Relaxed structures: SnCdO2

In SnCdO2, every Cd atom was replaced by Mg or Cu. Each began in the structure of SnCdO2, and the atoms and the lattice relaxed within its symmetry.

SnCdO2 (P4mm), unstable to distortion according to a learned potential, relaxed in r2SCAN+D3(BJ) (VASP):
{"group": "P4mm", "cell": {"a": 3.886, "c": 4.422}, "sites": [["Cd", "1a", 0, 0, 0.2413], ["O", "2c", 0, 0.5, 0.9923], ["Sn", "1b", 0.5, 0.5, 0.7741]]}

SnCuO2 (P4mm), held on the lattice of SnCdO2, relaxed in r2SCAN+D3(BJ) (VASP):
{"group": "P4mm", "cell": {"a": 3.886, "c": 4.421}, "sites": [["Cu", "1a", 0, 0, 0.1152], ["O", "2c", 0, 0.5, 0.046], ["Sn", "1b", 0.5, 0.5, 0.7928]]}

SnCuO2 (P4mm), held on the lattice of SnCdO2, relaxed in PBE+D3(BJ) (VASP):
{"group": "P4mm", "cell": {"a": 3.967, "c": 4.327}, "sites": [["Cu", "1a", 0, 0, 0.1154], ["O", "2c", 0, 0.5, 0.0481], ["Sn", "1b", 0.5, 0.5, 0.7883]]}
